Tetragonal La2Ag3 from first principles

This crystal was built from La2Au3 (I4/mmm) by replacing Au by Ag.

The geometry is from r2SCAN (our DFT code, 500 eV cutoff) under symmetry constraints. Values from PBEsol (our DFT code) follow a separate relaxation.

Computing times, on virtual CPUs of a shared Intel Xeon server
Method | k-points | One run
r2SCAN (our DFT code) | 9×9×9 | 85 s on 1 CPU
r2SCAN (VASP) | 9×9×9 | not given
PBEsol (our DFT code) | 9×9×9 | 51 s on 1 CPU
mBEEF (VASP) | 9×9×9 | not given
r2SCAN+SOC (our DFT code) | 9×9×9 | 97 s on 2 CPUs
HSE06 (our DFT code) | 7×7×7 | 60 s on 6 CPUs
HISS+SOC (our DFT code) | 7×7×7 | 2.2 min on 16 CPUs
One run is the wall time to compute the 5-atom cell from scratch, at fixed geometry with those k-points, plus any analysis of its bands, orbitals and charges, which differs between methods.

The plasma energy is the unscreened one, from the bands' slopes on the Fermi surface, which was sampled on a fine grid of its own, and not on the k-mesh. It is not the plasmon's energy, which is shifted by transitions between bands. Among metals that have been measured, Drude fits to optical data mostly come within 10% of such values for simple and noble metals. They are up to about 40% lower for transition metals and their compounds, and lower still for strongly correlated ones. The mean over directions is a root mean square. The product ρλ of resistivity and mean free path follows from the Fermi surface alone, which was sampled on a fine grid of its own, and not on the k-mesh. It assumes one mean free path λ for all electrons, and gives neither ρ nor λ by itself. The smaller it is, the less resistivity a thin film's or wire's surfaces add. As a guide to real films it is rough: among metals that have been measured, fits to resistivity against thickness match it for some, and are larger for most, at times tenfold. The mean over directions is a harmonic one, and can be far from the value in any one direction: here the values in the basal plane and along c differ by a factor of up to 1.5.

The crystal is tetragonal, I4/mmm (No. 139), with a = 3.788 Å, c = 17.792 Å. Its sites are La 4e (0, 0, 0.3911); Ag 2a (0, 0, 0), 4e (0, 0, 0.2129).

At 0 K, PBEsol finds an imaginary vibration in a supercell of 320 atoms, which may only come from too few k-points.

Formation energy (eV/atom): r2SCAN gives −0.243, PBEsol gives −0.216
Volume per atom (Å³): r2SCAN gives 25.53, PBEsol gives 24.34
Drude plasma energy (mean over directions), in eV: r2SCAN gives 3.74, PBEsol gives 3.89
Resistivity times mean free path, ρλ (mean over directions), in 10⁻¹⁶ Ω m²: r2SCAN gives 15.9, PBEsol gives 14.7

It has no band gap in r2SCAN. It has none in HSE06 or HISS+SOC either.